Computed properties of Tl2AgBiCl6 (Fm-3m)

This crystal was modelled from Cs2AgBiCl6 (Fm-3m) by replacing Cs by Tl.

How was it computed?
VASP relaxed the cell in r2SCAN, with PBE PAW potentials (Cl, Ag, Tl_d, Bi_d), a 450 eV cutoff, Gaussian smearing of 0.02 eV. That geometry also served for the hybrid PBE0@PBE (GPAW). A copy was also relaxed with PBEsol (VASP).

Computing times, on virtual CPUs of a shared Intel Xeon server
Method | k-points | One run
r2SCAN (VASP) | 4×4×4 | not given
r2SCAN (GPAW) | 4×4×4 | 3.1 min on 2 CPUs
PBEsol (VASP) | 4×4×4 | not given
mBJ (VASP) | 4×4×4 | not given
PBE0@PBE (GPAW) | 2×2×2 | 72 s on 2 CPUs
One run is the wall time to compute the 10-atom cell from scratch, at fixed geometry with those k-points, plus any analysis of its bands, orbitals and charges, which differs between methods.

A machine-learned potential finds that this structure, once disturbed, distorts and gains at least 32 meV per atom. Spin-orbit coupling is left out of the properties listed below, though the crystal holds Bi and Tl.

What does the calculation predict?
Method | Band gap (eV) | Formation energy (eV/atom) | Volume per atom (Å³) | Harmonic-mean electron mass (m_e)
r2SCAN | 2.07 | −1.045 | 30.29 | 0.388
PBE0@PBE | 3.47 | n/a | n/a | n/a
PBEsol | 1.51 | −0.864 | 29.23 | 0.372

In r2SCAN the gap is indirect; the valence edge is mainly Cl p and Ag d; the conduction edge is mainly Bi p and Ag s.

What is known of its stability?
At 0 K, PBEsol finds it unstable, with imaginary vibration at the zone centre (down to 70i cm⁻¹).

Where are the atoms?
The crystal is cubic (Fm-3m). Its primitive cell in extended XYZ format, in Å:
10
Lattice="0 5.3303 5.3303 5.3303 0 5.3303 5.3303 5.3303 0" pbc="T T T"
Cl 2.687 5.33 5.33
Cl 5.33 5.33 2.687
Cl 7.973 5.33 5.33
Cl 5.33 2.687 5.33
Cl 5.33 7.973 5.33
Cl 5.33 5.33 7.973
Ag 5.33 5.33 5.33
Tl 7.996 7.996 7.996
Tl 2.665 2.665 2.665
Bi 0 0 0